Zn6Bi3As (R-3m)

This crystal was derived from Zn6P3As (R-3m; itself made from Zn3P2 by substitution) by replacing P by Bi.

Method
VASP relaxed the cell in r2SCAN, with PBE PAW potentials (Zn, As, Bi_d), a 450 eV cutoff, Gaussian smearing of 0.1 eV. A copy was also relaxed with PBEsol (VASP) and the machine-learned potential PET-MAD-S 1.6.

Computing times, on virtual CPUs of a shared Intel Xeon server
Method | k-points | One run
r2SCAN (VASP) | 5×5×5 | not given
r2SCAN (GPAW) | 5×5×5 | 9.7 min on 8 CPUs
PBEsol (VASP) | 5×5×5 | not given
r2SCAN+D4 (VASP) | 5×5×5 | not given
PET-MAD-S 1.6 | n/a | under 1 s on 1 CPU
One run is the wall time to compute the 10-atom cell from scratch, at fixed geometry with those k-points, plus any analysis of its bands, orbitals and charges, which differs between methods.

A machine-learned potential finds that this structure, once disturbed, distorts and gains at least 93 meV per atom. The density of states is a broadened average over interpolated bands, and can be 20% or more from the value at the Fermi level itself.

Structure
data_Zn6Bi3As
_symmetry_space_group_name_H-M 'R-3m'
_symmetry_Int_Tables_number 166
_cell_length_a 8.663
_cell_length_b 8.663
_cell_length_c 11.65
_cell_angle_alpha 90
_cell_angle_beta 90
_cell_angle_gamma 120
loop_
_atom_site_label
_atom_site_fract_x
_atom_site_fract_y
_atom_site_fract_z
Bi1 0 0.5 0
Zn1 0.1533 0.3065 0.0934
As1 0 0 0

Stability
At 0 K, PET-MAD-S 1.6 finds it unstable, with imaginary vibration at the zone centre (down to 41i cm⁻¹). In r2SCAN it is unstable against its elements.

Properties
Property | r2SCAN | PBEsol | PET-MAD-S 1.6
Formation energy (eV/atom) | 0.189 | 0.237 | 0.157
Volume per atom (Å³) | 25.24 | 24.59 | 25.28
Bulk modulus (GPa) | n/a | n/a | 49
Density of states at E_F (states/eV per atom) | 0.28 | 0.38 | n/a

It has no band gap in r2SCAN, and the states at the Fermi level are mainly Bi p and Zn s.